PdMnO2 (R-3m)

PdMnO2 was derived from PdCoO2 (R-3m) by replacing Co by Mn.

Structure relaxed by r2SCAN in the program VASP. Relaxed separately: PBEsol (VASP).

Computing times, on virtual CPUs of a shared Intel Xeon server
Method | k-points | One run
r2SCAN (VASP) | 15×15×15 | 3.6 min on 16 CPUs
PBEsol (VASP) | 15×15×15 | 3 min on 2 CPUs
RPA@r2SCAN (VASP) | n/a | 97 min on 16 CPUs
One run is the wall time to compute the 4-atom cell from scratch, at fixed geometry with those k-points, plus any analysis of its bands, orbitals and charges, which differs between methods. The RPA's time for a cell covers about twenty starts of its program, on the primitive cell and several k-meshes, which count as one run.

A machine-learned potential finds that this structure, once disturbed, distorts and gains at least 21 meV per atom. r2SCAN tends to overstate a metal's moments. r2SCAN often misses the gap of magnetic compounds like this one. The formation energy's elemental references include antiferromagnetic fcc Mn. The density of states is a broadened average over interpolated bands, and can be 20% or more from the value at the Fermi level itself. Bulk PdMnO2 was computed with parallel spins. At its relaxed geometry under PBEsol, the lower of two antiparallel starts ends about 15 meV per magnetic atom higher, and no other order was tried. That test may not hold for r2SCAN, which finds much larger moments.

{"space_group": "R-3m (No. 166, hexagonal axes)", "abc_angstrom": [2.977, 2.977, 18.12], "angles": [90, 90, 120], "sites": [["O", "6c", 0, 0, 0.3887], ["Mn", "3a", 0, 0, 0], ["Pd", "3b", 0, 0, 0.5]]}

Method | Formation energy (eV/atom) | Spin moment per atom (μB) | Volume per atom (Å³) | Density of states at E_F (states/eV per atom)
r2SCAN | −1.462 | 0.96 | 11.59 | 0.49
PBEsol | n/a | 0.53 | n/a | 0.52

It has no band gap in r2SCAN, and the states at the Fermi level are mainly Mn d, Pd d and O p. The hybrid HSE06 in the program VASP has no result, as it failed a test of convergence. PBEsol+DMFT in the program w2dynamics has no result, as it moved more charge than its fixed density allows.

At 0 K, the machine-learned potential PET-OMat-S finds it unstable, with imaginary vibration at the zone centre (down to 203i cm⁻¹). The RPA's numerical error is about 5 meV per atom in a crystal with a clear gap and 15 in one without (40 in a magnetic metal), or at times three times that, so it doesn't resolve smaller differences. Its formation energies count from magnetic elements whose own energies can be 0.1 to 0.2 eV per atom off. In RPA@r2SCAN (VASP), at the r2SCAN geometry, this crystal's formation energy from the elements is −1.337 eV/atom.